MgScRu (P-62m)

This crystal was built from MgScRh (P-62m) by replacing Rh by Ru.

Method
r2SCAN: meta-GGA DFT (our DFT code), gave the structure
PBEsol: plane-wave DFT (our DFT code), relaxed for itself

Computing times, on virtual CPUs of a shared AMD EPYC server
Method | k-points | One run
r2SCAN (our DFT code) | 5×5×9 | 41 s on 1 CPU
PBEsol (our DFT code) | 5×5×9 | 21 s on 1 CPU
r2SCAN+rVV10 (VASP) | 5×5×9 | not given
HSE06 (our DFT code) | 5×5×9 | 1.7 min on 6 CPUs
PBEsol+DMFT (w2dynamics) | 12×6×6 | not given
One run is the wall time to compute the 9-atom cell from scratch, at fixed geometry with those k-points, plus any analysis of its bands, orbitals and charges, which differs between methods. DMFT's k-points and times are for primitive cells, which can have fewer atoms, and one run covers its bands and all the iterations of its loop.

The resistivity is only the part that phonons cause in a perfect, ordered crystal, by the Boltzmann equation with harmonic phonons and no thermal expansion. In tests, half of 74 compounds measured 1.1 to 2 times r2SCAN's value, or 1.2 to 2.1 times PBEsol's, in part from their defects. A quarter measured more, carbides often several times as much, and a few about a third less than was computed. The mean over directions is the inverse of the mean conductivity, and is near a polycrystal's value.

Structure
{"space_group": "P-62m (No. 189)", "abc_angstrom": [7.403, 7.403, 3.372], "angles": [90, 90, 120], "sites": [["Mg", "3g", 0, 0.7305, 0.5], ["Sc", "3f", 0, 0.3907, 0], ["Ru", "1a", 0, 0, 0], ["Ru", "2d", 0.3333, 0.6667, 0.5]]}

Properties
Method | Formation energy (eV/atom) | Volume per atom (Å³) | Resistivity from phonons at 300 K (mean over directions), in μΩ cm | Bulk modulus (GPa)
r2SCAN | −0.232 | 17.78 | n/a | n/a
PBEsol | −0.173 | 17.40 | 39.7 | 103

It has no band gap in r2SCAN, and the states at the Fermi level are mainly Sc d and Ru d. It has none in HSE06 either. Dynamical mean-field theory (PBEsol+DMFT in w2dynamics; U = 4.7 eV and J = 0.62 eV on Ru d) describes the paramagnet at 600 K. Such results depend on U and J. The paramagnet is a Fermi liquid. It has a mass enhancement of 1.1 and no large unscreened d moment.

Stability
At 0 K, r2SCAN finds an imaginary vibration in a supercell of 144 atoms, which may only come from too few k-points, though PBEsol finds no imaginary vibration in a supercell of 144 atoms.